Relaxed structures: ZrZnInAl

In ZrZnInAl, one Zn atom in 8 was replaced by Li, Co or Au. All runs used one cell of 32 atoms, in which the atoms and the lattice relaxed.

Li substituting for Zn in ZrZnInAl (Pmmm), 1 in 8, relaxed in r2SCAN:
{"group": "Fmmm", "cell": {"a": 8.524, "b": 16.556, "c": 16.682}, "sites": [["Al", "16j", 0.25, 0.25, 0.1259], ["Al", "16n", 0.2491, 0, 0.1236], ["In", "16m", 0, 0.123, 0.1229], ["In", "16m", 0, 0.1247, 0.3743], ["Li", "4a", 0, 0, 0], ["Zn", "4b", 0, 0, 0.5], ["Zn", "8c", 0, 0.25, 0.25], ["Zn", "8h", 0, 0.2493, 0], ["Zn", "8i", 0, 0, 0.2502], ["Zr", "16k", 0.25, 0.1247, 0.25], ["Zr", "16o", 0.246, 0.1272, 0.5]]}

Li substituting for Zn in ZrZnInAl (Pmmm), 1 in 8, relaxed in PBEsol:
{"group": "Fmmm", "cell": {"a": 8.456, "b": 16.46, "c": 16.559}, "sites": [["Al", "16j", 0.25, 0.25, 0.1259], ["Al", "16n", 0.2491, 0, 0.1235], ["In", "16m", 0, 0.123, 0.1229], ["In", "16m", 0, 0.1247, 0.3743], ["Li", "4a", 0, 0, 0], ["Zn", "4b", 0, 0, 0.5], ["Zn", "8c", 0, 0.25, 0.25], ["Zn", "8h", 0, 0.2493, 0], ["Zn", "8i", 0, 0, 0.2502], ["Zr", "16k", 0.25, 0.1247, 0.25], ["Zr", "16o", 0.2459, 0.1273, 0.5]]}

Li substituting for Zn in ZrZnInAl (Pmmm), 1 in 8, relaxed in HSE06:
{"group": "Fmmm", "cell": {"a": 8.539, "b": 16.604, "c": 16.682}, "sites": [["Al", "16j", 0.25, 0.25, 0.1257], ["Al", "16n", 0.2484, 0, 0.1234], ["In", "16m", 0, 0.1229, 0.1229], ["In", "16m", 0, 0.1246, 0.3744], ["Li", "4a", 0, 0, 0], ["Zn", "4b", 0, 0, 0.5], ["Zn", "8c", 0, 0.25, 0.25], ["Zn", "8h", 0, 0.2494, 0], ["Zn", "8i", 0, 0, 0.2503], ["Zr", "16k", 0.25, 0.1247, 0.25], ["Zr", "16o", 0.2463, 0.127, 0.5]]}

Co substituting for Zn in ZrZnInAl (Pmmm), 1 in 8, spin-polarized, relaxed in r2SCAN:
{"group": "Fmmm", "cell": {"a": 8.481, "b": 16.539, "c": 16.661}, "sites": [["Al", "16j", 0.25, 0.25, 0.1255], ["Al", "16n", 0.2407, 0, 0.1217], ["Co", "4a", 0, 0, 0], ["In", "16m", 0, 0.1234, 0.1233], ["In", "16m", 0, 0.1236, 0.3748], ["Zn", "4b", 0, 0, 0.5], ["Zn", "8c", 0, 0.25, 0.25], ["Zn", "8h", 0, 0.2494, 0.5], ["Zn", "8i", 0, 0, 0.2503], ["Zr", "16k", 0.25, 0.1246, 0.25], ["Zr", "16o", 0.2489, 0.1262, 0.5]]}

Co substituting for Zn in ZrZnInAl (Pmmm), 1 in 8, spin-polarized, relaxed in PBEsol:
{"group": "Fmmm", "cell": {"a": 8.43, "b": 16.399, "c": 16.514}, "sites": [["Al", "16j", 0.25, 0.25, 0.1254], ["Al", "16n", 0.2387, 0, 0.1209], ["Co", "4a", 0, 0, 0], ["In", "16m", 0, 0.1222, 0.1219], ["In", "16m", 0, 0.1232, 0.3747], ["Zn", "4b", 0, 0, 0.5], ["Zn", "8c", 0, 0.25, 0.25], ["Zn", "8h", 0, 0.2492, 0.5], ["Zn", "8i", 0, 0, 0.2502], ["Zr", "16k", 0.25, 0.1246, 0.25], ["Zr", "16o", 0.248, 0.1262, 0.5]]}

Co substituting for Zn in ZrZnInAl (Pmmm), 1 in 8, spin-polarized, relaxed in HSE06:
{"group": "Fmmm", "cell": {"a": 8.504, "b": 16.61, "c": 16.668}, "sites": [["Al", "16j", 0.25, 0.25, 0.1256], ["Al", "16n", 0.2422, 0, 0.1219], ["Co", "4a", 0, 0, 0], ["In", "16m", 0, 0.1238, 0.3748], ["In", "16m", 0, 0.124, 0.1236], ["Zn", "4b", 0, 0, 0.5], ["Zn", "8c", 0, 0.25, 0.25], ["Zn", "8h", 0, 0.2497, 0.5], ["Zn", "8i", 0, 0, 0.2505], ["Zr", "16k", 0.25, 0.1244, 0.25], ["Zr", "16o", 0.2488, 0.1264, 0.5]]}

Au substituting for Zn in ZrZnInAl (Pmmm), 1 in 8, relaxed in r2SCAN:
{"group": "Fmmm", "cell": {"a": 8.53, "b": 16.613, "c": 16.649}, "sites": [["Al", "16j", 0.25, 0.25, 0.1257], ["Al", "16n", 0.2466, 0, 0.123], ["Au", "4a", 0, 0, 0], ["In", "16m", 0, 0.1246, 0.3746], ["In", "16m", 0, 0.1258, 0.1244], ["Zn", "4b", 0, 0, 0.5], ["Zn", "8c", 0, 0.25, 0.25], ["Zn", "8h", 0, 0.2491, 0], ["Zn", "8i", 0, 0, 0.2497], ["Zr", "16k", 0.25, 0.1243, 0.25], ["Zr", "16o", 0.2457, 0.128, 0.5]]}

Au substituting for Zn in ZrZnInAl (Pmmm), 1 in 8, relaxed in PBEsol:
{"group": "Fmmm", "cell": {"a": 8.462, "b": 16.523, "c": 16.528}, "sites": [["Al", "16j", 0.25, 0.25, 0.1257], ["Al", "16n", 0.2465, 0, 0.1229], ["Au", "4a", 0, 0, 0], ["In", "16m", 0, 0.1245, 0.3745], ["In", "16m", 0, 0.1259, 0.1244], ["Zn", "4b", 0, 0, 0.5], ["Zn", "8c", 0, 0.25, 0.25], ["Zn", "8h", 0, 0.2492, 0], ["Zn", "8i", 0, 0, 0.2497], ["Zr", "16k", 0.25, 0.1243, 0.25], ["Zr", "16o", 0.2457, 0.1281, 0.5]]}

Au substituting for Zn in ZrZnInAl (Pmmm), 1 in 8, relaxed in HSE06:
{"group": "Fmmm", "cell": {"a": 8.542, "b": 16.66, "c": 16.662}, "sites": [["Al", "16j", 0.25, 0.25, 0.1255], ["Al", "16n", 0.2465, 0, 0.123], ["Au", "4a", 0, 0, 0], ["In", "16m", 0, 0.1247, 0.3747], ["In", "16m", 0, 0.1255, 0.1243], ["Zn", "4b", 0, 0, 0.5], ["Zn", "8c", 0, 0.25, 0.25], ["Zn", "8h", 0, 0.2492, 0], ["Zn", "8i", 0, 0, 0.2499], ["Zr", "16k", 0.25, 0.1244, 0.25], ["Zr", "16o", 0.2461, 0.1278, 0.5]]}
